Relaxed structures: BiSb3S2Te4

In BiSb3S2Te4, one Sb atom in 9 (site 3 of 3) was replaced by Mg, In or Pb. All runs used one cell of 30 atoms, in which the atoms and the lattice relaxed.

BiSb3S2Te4 (Cm), relaxed in PBE+D3(BJ) (VASP):
{"group": "Cm", "cell": {"a": 7.244, "b": 4.179, "c": 19.365, "beta": 97.3}, "sites": [["Bi", "2a", 0.2973, 0.5, 0.3942], ["S", "2a", 0.1063, 0, 0.323], ["S", "2a", 0.3929, 0.5, 0.6757], ["Sb", "2a", 0.202, 0.5, 0.1033], ["Sb", "2a", 0.2042, 0, 0.6096], ["Sb", "2a", 0.297, 0, 0.8935], ["Te", "2a", 0.0019, 0.5, 0.5055], ["Te", "2a", 0.0991, 0.5, 0.8024], ["Te", "2a", 0.3998, 0, 0.1944], ["Te", "2a", 0.4995, 0.5, 0.9985]]}

Mg substituting for Sb (site 3 of 3) in BiSb3S2Te4 (Cm), 1 in 9, spin-polarized, relaxed in PBE+D3(BJ) (VASP):
30
Lattice="-0.0008 7.1664 0.0095 -6.2067 -3.5826 0.0095 -2.1126 1.2197 19.3299" pbc="T T T"
Sb -6.195 1.184 2.02
Sb -2.054 1.189 2.011
Sb -4.132 4.774 2.006
Te -6.193 -1.202 3.784
Te -4.123 2.382 3.776
Te -2.056 5.963 3.776
S -4.157 0.025 6.251
S -6.238 3.587 6.261
S -2.1 3.601 6.32
Bi -6.207 1.228 7.694
Bi -2.097 1.178 7.684
Bi -4.194 4.81 7.699
Te -6.276 -1.154 9.806
Te -4.103 2.432 9.8
Te -2.089 5.921 9.8
Sb -4.158 0.013 11.765
Sb -6.228 3.595 11.775
Mg -2.09 3.595 11.944
S -6.262 1.171 12.99
S -2.076 1.254 12.981
S -4.116 4.765 13.004
Te -6.274 -1.155 15.465
Te -4.188 2.433 15.478
Te -2.133 5.994 15.478
Sb -4.196 0.034 17.228
Sb -6.265 3.617 17.238
Sb -2.125 3.615 17.242
Te -6.243 1.226 19.317
Te -4.186 4.805 19.319
Te -2.115 8.377 19.317

In substituting for Sb (site 3 of 3) in BiSb3S2Te4 (Cm), 1 in 9, relaxed in PBE+D3(BJ) (VASP):
30
Lattice="0.0009 7.2238 0.0029 -6.2556 -3.6126 0.0029 -2.098 1.2113 19.2184" pbc="T T T"
Sb -6.252 1.204 1.995
Sb -2.084 1.201 1.992
Sb -4.166 4.813 1.98
Te -6.255 -1.205 3.742
Te -4.158 2.413 3.744
Te -2.083 6.007 3.744
S -4.167 0.013 6.194
S -6.265 3.601 6.197
S -2.093 3.617 6.253
Bi -6.242 1.218 7.592
Bi -2.091 1.185 7.589
Bi -4.201 4.834 7.597
Te -6.284 -1.188 9.724
Te -4.141 2.429 9.722
Te -2.089 5.984 9.722
Sb -4.18 0.008 11.686
Sb -6.267 3.616 11.688
In -2.106 3.624 11.825
S -2.085 1.253 12.949
S -6.298 1.178 12.952
S -4.153 4.806 12.972
Te -6.264 -1.199 15.415
Te -4.19 2.414 15.418
Te -2.1 6.034 15.418
Sb -4.184 0.012 17.173
Sb -6.272 3.618 17.176
Sb -2.096 3.618 17.16
Te -6.27 1.21 19.187
Te -2.098 1.213 19.184
Te -4.177 4.82 19.198

Pb substituting for Sb (site 3 of 3) in BiSb3S2Te4 (Cm), 1 in 9, spin-polarized, relaxed in PBE+D3(BJ) (VASP):
30
Lattice="0.0006 7.2417 0.0106 -6.2712 -3.6214 0.0106 -2.1385 1.2347 19.3304" pbc="T T T"
Te -2.109 3.632 0.009
Sb -2.077 1.209 2.041
Sb -4.183 4.829 2.044
Sb -6.266 1.194 2.052
Te -6.262 -1.213 3.794
Te -4.172 2.411 3.779
Te -2.083 6.028 3.779
S -4.204 0.02 6.183
S -6.3 3.631 6.194
S -2.12 3.638 6.206
Bi -6.294 1.229 7.604
Bi -2.121 1.216 7.593
Bi -4.211 4.845 7.604
Te -6.301 -1.19 9.667
Te -4.186 2.431 9.662
Te -2.108 6.031 9.662
Sb -4.201 0.006 11.741
Sb -6.286 3.635 11.751
Pb -2.102 3.627 11.88
S -2.094 0.933 13.075
S -6.036 1.347 13.086
S -4.435 4.975 13.092
Te -6.384 -1.143 15.585
Te -4.198 2.478 15.591
Te -2.155 6.018 15.591
Sb -4.245 0.036 17.307
Sb -6.334 3.658 17.318
Sb -2.151 3.656 17.371
Te -6.309 1.248 19.338
Te -2.144 8.461 19.338
